Orthorhombic LiZrNbCo from first principles

This crystal was modelled from LiZrNbCu (Pm; itself made from CuZr by substitution) by replacing Cu by Co.

PBE: plane-wave DFT, gave the structure
SevenNet-l3i5: machine-learned potential, relaxed for itself
r2SCAN: meta-GGA DFT, relaxed for itself

Computing times, on virtual CPUs of a shared Intel Xeon (Granite Rapids) server
Method | k-points | One run
PBE | 14×9×4 | 3.4 min on 1 CPU
r2SCAN | 14×9×4 | 2.3 min on 2 CPUs
SevenNet-l3i5 | n/a | under 1 s on 1 CPU
One run is the wall time to compute the 8-atom cell from scratch, at fixed geometry with those k-points, plus any analysis of its bands, orbitals and charges, which differs between methods.

The cell's proportions changed by 22% as it relaxed. A machine-learned potential finds that this structure, once disturbed, distorts and gains at least 68 meV per atom. The density of states is a broadened average over interpolated bands, and can be 20% or more from the value at the Fermi level itself. The properties listed below are for a state with no moment on Co.

Formation energy (eV/atom): PBE gives 0.162, SevenNet-l3i5 gives 0.176, r2SCAN gives 0.257
Volume per atom (Å³): PBE gives 15.86, SevenNet-l3i5 gives 16.72, r2SCAN gives 15.73
Density of states at E_F (states/eV per atom): PBE gives 0.97, r2SCAN gives 0.86
Highest phonon at Γ (cm⁻¹): PBE gives 491, SevenNet-l3i5 gives 531

It has no band gap in PBE, and the states at the Fermi level are mainly Nb d, Zr d and Co d.

At 0 K, PBE finds it unstable, with imaginary vibration at the zone centre (down to 36i cm⁻¹). In PBE it is unstable against its elements.

{"space_group": "Pmm2 (No. 25)", "abc_angstrom": [2.929, 4.389, 9.873], "angles": [90, 90, 90], "sites": [["Li", "1b", 0, 0.5, 0.176], ["Li", "1c", 0.5, 0, 0.8307], ["Co", "1a", 0, 0, 0.3313], ["Co", "1d", 0.5, 0.5, 0.6553], ["Zr", "1a", 0, 0, 0.5912], ["Zr", "1b", 0, 0.5, 0.897], ["Nb", "1c", 0.5, 0, 0.1149], ["Nb", "1d", 0.5, 0.5, 0.4036]]}